Relaxed structures: Mg4Pd2GaAl

The Al and Ga atoms of Mg4Pd2GaAl were arranged in different patterns on the sites that they share. All patterns used one cell of 24 atoms with 6 of these sites, and the atoms and the lattice relaxed.

Mg4Pd2GaAl (P-6m2), relaxed in PBEsol (VASP):
{"group": "P-6m2", "cell": {"a": 4.377, "c": 8.555}, "sites": [["Al", "1d", "1/3", "2/3", 0.5], ["Ga", "1c", "1/3", "2/3", 0], ["Mg", "2g", 0, 0, 0.331], ["Mg", "2i", "2/3", "1/3", 0.1683], ["Pd", "1a", 0, 0, 0], ["Pd", "1f", "2/3", "1/3", 0.5]]}

Mg4Pd2GaAl (P-62m), unstable to distortion according to a learned potential, relaxed in PBEsol (VASP):
{"group": "P-62m", "cell": {"a": 7.581, "c": 8.551}, "sites": [["Al", "1a", 0, 0, 0], ["Al", "2d", "1/3", "2/3", 0.5], ["Ga", "1b", 0, 0, 0.5], ["Ga", "2c", "1/3", "2/3", 0], ["Mg", "6i", 0, 0.3264, 0.3312], ["Mg", "6i", 0, 0.6599, 0.1686], ["Pd", "3f", 0, 0.3293, 0], ["Pd", "3g", 0, 0.6626, 0.5]]}

Mg4Pd2GaAl (P-6), unstable to distortion according to a learned potential, relaxed in PBEsol (VASP):
{"group": "P-6", "cell": {"a": 7.582, "c": 8.553}, "sites": [["Al", "1b", 0, 0, 0.5], ["Al", "1e", "2/3", "1/3", 0], ["Al", "1f", "2/3", "1/3", 0.5], ["Ga", "1a", 0, 0, 0], ["Ga", "1c", "1/3", "2/3", 0], ["Ga", "1d", "1/3", "2/3", 0.5], ["Mg", "6l", 0.0004, 0.6704, 0.1685], ["Mg", "6l", 0.0012, 0.3373, 0.3313], ["Pd", "3j", 0.3369, 0.0028, 0], ["Pd", "3k", 0.3329, 0.33, 0.5]]}
